Relaxed structures: BaTiS4

Biaxial strain was applied to BaTiS4 in the (100) plane. Positive strain is tensile. Indices refer to the conventional cell of the ordered crystal (C2/c). The atoms and the rest of the lattice relaxed, so that the only stress is the imposed one.

BaTiS4 (C2/c), relaxed in r2SCAN (VASP):
{"group": "C2/c", "cell": {"a": 7.037, "b": 16.815, "c": 5.699, "beta": 95.76}, "sites": [["Ba", "4e", 0, 0.1813, 0.75], ["S", "8f", 0.125, 0.4422, 0.1692], ["S", "8f", 0.2489, 0.3352, 0.7172], ["Ti", "4e", 0, 0.4153, 0.75]]}

BaTiS4 (C2/c), -2% biaxial strain in the (100) plane, relaxed in r2SCAN (VASP):
{"group": "C2/c", "cell": {"a": 7.143, "b": 16.475, "c": 5.585, "beta": 95.67}, "sites": [["Ba", "4e", 0, 0.1786, 0.75], ["S", "8f", 0.1243, 0.4419, 0.1708], ["S", "8f", 0.2484, 0.3338, 0.7179], ["Ti", "4e", 0, 0.4139, 0.75]]}

BaTiS4 (C2/c), -2% biaxial strain in the (100) plane, relaxed in PBEsol (VASP):
{"group": "C2/c", "cell": {"a": 7.033, "b": 16.326, "c": 5.473, "beta": 95.47}, "sites": [["Ba", "4e", 0, 0.1785, 0.75], ["S", "8f", 0.1276, 0.4435, 0.1709], ["S", "8f", 0.2489, 0.1683, 0.2825], ["Ti", "4e", 0, 0.4126, 0.75]]}

BaTiS4 (C2/c), -1% biaxial strain in the (100) plane, relaxed in r2SCAN (VASP):
{"group": "C2/c", "cell": {"a": 7.09, "b": 16.643, "c": 5.642, "beta": 95.72}, "sites": [["Ba", "4e", 0, 0.18, 0.75], ["S", "8f", 0.1246, 0.442, 0.17], ["S", "8f", 0.2487, 0.3345, 0.7175], ["Ti", "4e", 0, 0.4146, 0.75]]}

BaTiS4 (C2/c), -1% biaxial strain in the (100) plane, relaxed in PBEsol (VASP):
{"group": "C2/c", "cell": {"a": 6.977, "b": 16.492, "c": 5.528, "beta": 95.54}, "sites": [["Ba", "4e", 0, 0.18, 0.75], ["S", "8f", 0.1279, 0.4436, 0.17], ["S", "8f", 0.2485, 0.1674, 0.283], ["Ti", "4e", 0, 0.4134, 0.75]]}

BaTiS4 (C2/c), +1% biaxial strain in the (100) plane, relaxed in r2SCAN (VASP):
{"group": "C2/c", "cell": {"a": 6.985, "b": 16.979, "c": 5.756, "beta": 95.74}, "sites": [["Ba", "4e", 0, 0.1824, 0.75], ["S", "8f", 0.1252, 0.4424, 0.1683], ["S", "8f", 0.2491, 0.3358, 0.7166], ["Ti", "4e", 0, 0.4158, 0.75]]}

BaTiS4 (C2/c), +1% biaxial strain in the (100) plane, relaxed in PBEsol (VASP):
{"group": "C2/c", "cell": {"a": 6.869, "b": 16.826, "c": 5.64, "beta": 95.69}, "sites": [["Ba", "4e", 0, 0.1826, 0.75], ["S", "8f", 0.1286, 0.4437, 0.1684], ["S", "8f", 0.248, 0.1659, 0.2842], ["Ti", "4e", 0, 0.4148, 0.75]]}

BaTiS4 (C2/c), +2% biaxial strain in the (100) plane, relaxed in r2SCAN (VASP):
{"group": "C2/c", "cell": {"a": 6.935, "b": 17.147, "c": 5.813, "beta": 95.73}, "sites": [["Ba", "4e", 0, 0.1835, 0.75], ["S", "8f", 0.1255, 0.4426, 0.1674], ["S", "8f", 0.2494, 0.3364, 0.7161], ["Ti", "4e", 0, 0.4163, 0.75]]}

BaTiS4 (C2/c), +2% biaxial strain in the (100) plane, relaxed in PBEsol (VASP):
{"group": "C2/c", "cell": {"a": 6.816, "b": 16.992, "c": 5.696, "beta": 95.71}, "sites": [["Ba", "4e", 0, 0.1838, 0.75], ["S", "8f", 0.1289, 0.4438, 0.1675], ["S", "8f", 0.2478, 0.1652, 0.2849], ["Ti", "4e", 0, 0.4154, 0.75]]}

BaTiS4 (C2/c), +2% biaxial strain in the (100) plane, other dimensions held, relaxed in r2SCAN (VASP):
{"group": "C2/c", "cell": {"a": 7.038, "b": 17.147, "c": 5.813, "beta": 95.86}, "sites": [["Ba", "4e", 0, 0.1835, 0.75], ["S", "8f", 0.1238, 0.4425, 0.1679], ["S", "8f", 0.2473, 0.3367, 0.7181], ["Ti", "4e", 0, 0.4164, 0.75]]}

BaTiS4 (C2/c), +2% biaxial strain in the (100) plane, other dimensions held, relaxed in PBEsol (VASP):
{"group": "C2/c", "cell": {"a": 6.924, "b": 16.992, "c": 5.696, "beta": 95.73}, "sites": [["Ba", "4e", 0, 0.1839, 0.75], ["S", "8f", 0.127, 0.4438, 0.1678], ["S", "8f", 0.25, 0.1649, 0.2831], ["Ti", "4e", 0, 0.4155, 0.75]]}
